Relaxed structures: AuAg

One point defect at a time was put into AuAg: Ag-on-Au antisite; O interstitial; N interstitial. The perfect cell has 32 atoms. Its lattice was held, and the atoms relaxed.

AuAg (R-3m), relaxed in PBE (VASP):
{"group": "R-3m", "cell": {"a": 2.943, "c": 14.268}, "sites": [["Ag", "3b", 0, 0, 0.5], ["Au", "3a", 0, 0, 0]]}

A neutral Ag-on-Au antisite in AuAg (R-3m), 32-atom cell, relaxed in PBE (VASP):
{"group": "R-3m", "cell": {"a": 11.771, "c": 14.268}, "sites": [["Ag", "3a", 0, 0, 0], ["Ag", "3b", 0, 0, 0.5], ["Ag", "9d", 0, 0.5, 0.5], ["Ag", "18g", 0, 0.25, 0.5], ["Ag", "18h", 0.0833, 0.1665, 0.1667], ["Au", "9e", 0, 0.5, 0], ["Au", "18f", 0, 0.2492, 0], ["Au", "18h", 0.0834, 0.1668, 0.6666]]}

A neutral O interstitial in AuAg (R-3m), 32-atom cell, relaxed in PBE (VASP):
{"group": "R3m", "cell": {"a": 11.771, "c": 14.268}, "sites": [["Ag", "3a", 0, 0, 0.2487], ["Ag", "9b", 0.0006, 0.5003, 0.2498], ["Ag", "9b", 0.0845, 0.1689, 0.9197], ["Ag", "9b", 0.1952, 0.0976, 0.5743], ["Ag", "18c", 0.0878, 0.417, 0.916], ["Au", "3a", 0, 0, 0.7715], ["Au", "9b", 0.0052, 0.5026, 0.7462], ["Au", "9b", 0.0834, 0.1669, 0.4144], ["Au", "9b", 0.1682, 0.0841, 0.0829], ["Au", "18c", 0.0833, 0.4154, 0.4168], ["O", "3a", 0, 0, 0.6231]]}

A neutral N interstitial in AuAg (R-3m), 32-atom cell, relaxed in PBE (VASP):
{"group": "R3m", "cell": {"a": 11.771, "c": 14.268}, "sites": [["Ag", "3a", 0, 0, 0.5062], ["Ag", "9b", 0.0829, 0.1657, 0.1687], ["Ag", "9b", 0.169, 0.3381, 0.8352], ["Ag", "9b", 0.1717, 0.0858, 0.8367], ["Ag", "18c", 0.0828, 0.4151, 0.1656], ["Au", "3a", 0, 0, 0.0017], ["Au", "9b", 0.0011, 0.5006, 0.9994], ["Au", "9b", 0.0962, 0.1924, 0.6656], ["Au", "9b", 0.1643, 0.0822, 0.3362], ["Au", "18c", 0.0053, 0.2501, 0.0001], ["N", "3a", 0, 0, 0.7232]]}
